Orthorhombic ScMoN3 from first principles

This crystal was derived from YMoN3 (Pmc21) by replacing Y by Sc.

Structure relaxed by HSE06 in our DFT code. Also run on that structure: RPA@r2SCAN (VASP). Relaxed separately: r2SCAN (our DFT code) and r2SCAN+SOC (our DFT code).

Computing times, on virtual CPUs of a shared AMD EPYC server
Method | k-points | One run
HSE06 (our DFT code) | 8×5×5 | 2 min on 2 CPUs
r2SCAN (our DFT code) | 8×5×5 | 60 s on 1 CPU
r2SCAN+SOC (our DFT code) | 8×5×5 | 1.9 min on 1 CPU
r2SCAN-L (VASP) | 8×5×5 | not given
r2SCANh (our DFT code) | 5×3×3 | 74 s on 1 CPU
RPA@r2SCAN (VASP) | n/a | not given
One run is the wall time to compute the 10-atom cell from scratch, at fixed geometry with those k-points, plus any analysis of its bands, orbitals and charges, which differs between methods. Semilocal runs correct the energies, forces and stresses of r2SCANh (our DFT code) for a coarse k-mesh, and a single run's time leaves them out. The RPA's time for a cell covers about twenty starts of its program, on the primitive cell and several k-meshes, which count as one run.

The RPA's numerical error is about 5 meV per atom in a crystal with a clear gap and 15 in one without, or at times three times that, so it doesn't resolve smaller differences.

Orthorhombic, Pmc21 (No. 26), with a = 3.429 Å, b = 5.747 Å, c = 5.981 Å
N 2a (0, 0.209, 0.360), 2b (1/2, 0.114, 0.708), 2b (1/2, 0.404, 0.073)
Sc 2a (0, 0.146, 0.008)
Mo 2b (1/2, 0.307, 0.470)

Sc has 8 N at 2.14 to 2.57 Å; Mo has 4 N at 1.78 to 1.92 Å.

Property | HSE06 | r2SCAN | r2SCAN+SOC | RPA@r2SCAN
Band gap (eV) | 1.80 | 1.09 | 1.07 | n/a
Formation energy (eV/atom) | −0.787 | −0.954 | −0.953 | −0.718
Volume per atom (Å³) | 11.79 | 11.90 | 11.90 | n/a
Harmonic-mean electron mass (m_e) | n/a | 0.936 | 0.788 | n/a
Harmonic-mean hole mass (m_e) | n/a | 1.12 | 1.13 | n/a
Highest TO phonon at Γ (cm⁻¹) | 955 | 914 | n/a | n/a

In HSE06 the gap is indirect.

At 0 K, HSE06 finds no imaginary vibration at the zone centre.